Relaxed structures: AgPSe

Superlattices of AgPSe and AgAsSe were built with (100) interfaces. Each has n planes of P and then n of As, and n was varied. Indices refer to the conventional cell of the ordered crystal (Pnma). Each stands free: its atoms and lattice relaxed, so the two kinds of layer share one in-plane lattice. The two pure crystals are given unstrained, in the same structure.

Ag2AsPSe2 (P21/m), 1 + 1 superlattice, relaxed in PBEsol (VASP):
{"group": "P2_1/m", "cell": {"a": 6.003, "b": 3.788, "c": 12.332, "beta": 91.56}, "sites": [["Ag", "2e", 0.0804, 0.25, 0.8337], ["Ag", "2e", 0.4017, 0.25, 0.3635], ["As", "2e", 0.3628, 0.25, 0.9895], ["P", "2e", 0.1116, 0.25, 0.4925], ["Se", "2e", 0.2145, 0.25, 0.1671], ["Se", "2e", 0.2964, 0.25, 0.6553]]}

Ag2AsPSe2 (Pmn21), 2 + 2 superlattice, relaxed in PBEsol (VASP):
{"group": "Pmn2_1", "cell": {"a": 3.791, "b": 24.652, "c": 6.006}, "sites": [["Ag", "2a", 0, 0.0514, 0.422], ["Ag", "2a", 0, 0.2881, 0.0759], ["Ag", "2a", 0, 0.5467, 0.3967], ["Ag", "2a", 0, 0.8103, 0.104], ["As", "2a", 0, 0.3661, 0.35], ["As", "2a", 0, 0.6234, 0.1221], ["P", "2a", 0, 0.1176, 0.1271], ["P", "2a", 0, 0.8745, 0.4026], ["Se", "2a", 0, 0.1991, 0.3024], ["Se", "2a", 0, 0.4547, 0.1891], ["Se", "2a", 0, 0.712, 0.2813], ["Se", "2a", 0, 0.9559, 0.2269]]}

AgAsSe (Pnma), relaxed in r2SCAN (VASP):
{"group": "Pnma", "cell": {"a": 12.389, "b": 4.006, "c": 6.186}, "sites": [["Ag", "4c", 0.1583, 0.25, 0.0777], ["As", "4c", 0.0119, 0.25, 0.3725], ["Se", "4c", 0.1589, 0.75, 0.8001]]}

AgAsSe (Pnma), relaxed in PBEsol (VASP):
{"group": "Pnma", "cell": {"a": 12.192, "b": 4.056, "c": 6.043}, "sites": [["Ag", "4c", 0.1618, 0.25, 0.0753], ["As", "4c", 0.0147, 0.25, 0.3739], ["Se", "4c", 0.1592, 0.75, 0.8098]]}
